Computed properties of Ti2Al3 (C2/m)

Ti2Al3 was built from V2Al3 (C2/m) by replacing V by Ti.

We optimised the atoms and lattice with plane-wave r2SCAN in our DFT code, keeping the symmetry. For comparison we relaxed it with the hybrid HSE06 (our DFT code).

Computing times, on virtual CPUs of a shared AMD EPYC server
Method | k-points | One run
r2SCAN (our DFT code) | 11×11×11 | 58 s on 1 CPU
MS-PBEl (VASP) | 11×11×11 | not given
r2SCAN+SOC (our DFT code) | 11×11×11 | 75 s on 2 CPUs
HISS (our DFT code) | 9×9×9 | 44 s on 4 CPUs
HSE06 (our DFT code) | 9×9×9 | 40 s on 4 CPUs
PBEsol+DMFT (w2dynamics) | 10×10×10 | not given
One run is the wall time to compute the 5-atom cell from scratch, at fixed geometry with those k-points, plus any analysis of its bands, orbitals and charges, which differs between methods. DMFT's k-points and times are for primitive cells, which can have fewer atoms, and one run covers its bands and all the iterations of its loop.

The plasma energy is the unscreened one, from the bands' slopes on the Fermi surface, which was sampled on a fine grid of its own, and not on the k-mesh. It is not the plasmon's energy, which is shifted by transitions between bands. Among metals that have been measured, Drude fits to optical data mostly come within 10% of such values for simple and noble metals. They are up to about 40% lower for transition metals and their compounds, and lower still for strongly correlated ones. The mean over directions is a root mean square. The resistivity is only the part that phonons cause in a perfect, ordered crystal, by the Boltzmann equation with harmonic phonons and no thermal expansion. In tests, half of 74 compounds measured 1.1 to 2 times r2SCAN's value, or 1.2 to 2.1 times PBEsol's, in part from their defects. A quarter measured more, carbides often several times as much, and a few about a third less than was computed. The mean over directions is the inverse of the mean conductivity, and is near a polycrystal's value. HSE06 tends to make a metal's bands too wide and its moments too large, so a GGA is often nearer to measurement.

The crystal is monoclinic (C2/m). Its primitive cell in POSCAR format:
Ti2Al3
1.0
0 -3.66 0
-4.6886 1.83 -0.1265
-0.2725 1.83 -4.6963
Al Ti
3 2
Direct
0 0 0
0.7953 0.397 0.1935
0.2047 0.603 0.8065
0.6006 0.8029 0.3983
0.3994 0.1971 0.6017

Method | Formation energy (eV/atom) | Volume per atom (Å³) | Resistivity from phonons at 300 K (mean over directions), in μΩ cm | Drude plasma energy (mean over directions), in eV
r2SCAN | −0.351 | 16.09 | 61.9 | 2.94
HSE06 | −0.344 | 16.07 | n/a | n/a

It has no band gap in r2SCAN, and the states at the Fermi level are mainly Ti d. It has none in HISS or HSE06 either. Dynamical mean-field theory (PBEsol+DMFT in w2dynamics; U = 3.7 eV and J = 0.57 eV on Ti d) describes the paramagnet at 600 K. Such results depend on U and J. The paramagnet is a Fermi liquid. It has a mass enhancement of 1.2 and no large unscreened d moment.

At 0 K, r2SCAN finds no imaginary vibration in a supercell of 320 atoms.